Crystal record: HfCr2Ta3N6 (Pmm2)

This crystal was built from HfTi2Nb3N6 (Pmm2; itself made from TiN by substitution) by replacing Nb by Ta, then replacing Ti by Cr.

The geometry is from PBE (420 eV cutoff) under symmetry constraints. Single-point runs followed with r2SCAN. Values from the machine-learned potential MACE-MPA-0 follow a separate relaxation.

Computing times, on virtual CPUs of a shared Intel Xeon (Granite Rapids) server
Method | k-points | One run
PBE | 10×7×3 | 2.8 min on 2 CPUs
r2SCAN | 10×7×3 | 5.3 min on 2 CPUs
MACE-MPA-0 | n/a | under 1 s on 1 CPU
One run is the wall time to compute the 12-atom cell from scratch, at fixed geometry with those k-points, plus any analysis of its bands, orbitals and charges, which differs between methods.

A machine-learned potential finds that this structure, once disturbed, distorts and gains at least 12 meV per atom. The density of states is a broadened average over interpolated bands, and can be 20% or more from the value at the Fermi level itself. Bulk HfCr2Ta3N6 was computed with parallel spins. At its relaxed geometry under PBE, the lower of two antiparallel starts ends about 160 meV per magnetic atom higher, and no other order was tried.

The crystal is orthorhombic (Pmm2). Its primitive cell in POSCAR format:
HfCr2Ta3N6
1.0
0 0 -3.0935
0 4.3368 0
9.3588 0 0
N Cr Ta Hf
6 2 3 1
Direct
0 0.5 0.9959
0.5 0 0.1853
0 0.5 0.3293
0.5 0 0.5009
0 0.5 0.6593
0.5 0 0.8309
0 0 0.3453
0 0 0.6593
0 0 0.0106
0.5 0.5 0.1623
0.5 0.5 0.4957
0.5 0.5 0.8253

Property | Method and value
Formation energy (eV/atom) | PBE gives −0.864, MACE-MPA-0 gives −0.936
Spin moment per atom (μB) | PBE gives 0.44, r2SCAN gives 0.48
Volume per atom (Å³) | PBE gives 10.46, MACE-MPA-0 gives 10.36
Density of states within 0.4 eV of E_F (states/eV per atom) | PBE gives 0.41, r2SCAN gives 0.35

It has no band gap in PBE, and the states at the Fermi level are mainly Cr d and Ta d.

At 0 K, MACE-MPA-0 finds it unstable, with imaginary vibration at the zone centre (down to 53i cm⁻¹).